Cu2AlInW4O16 (C2)

Cu2AlInW4O16 was derived from CuInW2O8 (C2/c) by replacing 50% of the In by Al in an ordered pattern.

Structure relaxed by PBEsol in the program Quantum ESPRESSO. Also run on that structure: PBE+U (GPAW; U = 5.0 eV on Cu 3d). Relaxed separately: the machine-learned potential PET-MAD-S 1.6.

Computing times, on virtual CPUs of a shared server
Method | k-points | One run
PBEsol (Quantum ESPRESSO) | 3×3×4 | 4.1 min on 8 CPUs
PBE+U (GPAW) | 3×3×4 | not given
mBJ (VASP) | 3×3×4 | not given
PET-MAD-S 1.6 | n/a | under 1 s on 1 CPU
One run is the wall time to compute the 24-atom cell from scratch, at fixed geometry with those k-points, plus any analysis of its bands, orbitals and charges, which differs between methods.

Spin-orbit coupling is left out of the properties listed below, though the crystal holds W.

Property | Method and value
Band gap (eV) | PBEsol gives 0.80, PBE+U gives 1.21
Formation energy (eV/atom) | PBEsol gives −1.979
Volume per atom (Å³) | PBEsol gives 10.96, PET-MAD-S 1.6 gives 11.10
Bulk modulus (GPa) | PET-MAD-S 1.6 gives 129

In PBEsol the gap is indirect; the valence edge is mainly Cu d; the conduction edge is mainly W d.

At 0 K, PET-MAD-S 1.6 finds no imaginary vibration in a supercell of 48 atoms. Its PBEsol energy of mixing from CuInW2O8 and CuAlW2O8 in the C2/c structure is +14 meV/atom.

data_Cu2AlInW4O16
_symmetry_space_group_name_H-M 'C2'
_symmetry_Int_Tables_number 5
_cell_length_a 9.34
_cell_length_b 11.45
_cell_length_c 4.921
_cell_angle_alpha 90
_cell_angle_beta 90.98
_cell_angle_gamma 90
loop_
_atom_site_label
_atom_site_fract_x
_atom_site_fract_y
_atom_site_fract_z
O1 0.373 0.3171 0.1409
O2 0.1426 0.4516 0.3118
O3 0.1258 0.6889 0.3475
O4 0.1125 0.3037 0.8558
O5 0.1153 0.1803 0.3191
O6 0.1309 0.0622 0.8246
O7 0.3576 0.0519 0.1901
O8 0.1455 0.9454 0.3231
Cu1 0 0.6587 0
Cu2 0 0.3369 0.5
Al1 0 0.1682 0
In1 0 0.832 0.5
W1 0.2443 0.0888 0.5039
W2 0.2632 0.9121 0.0075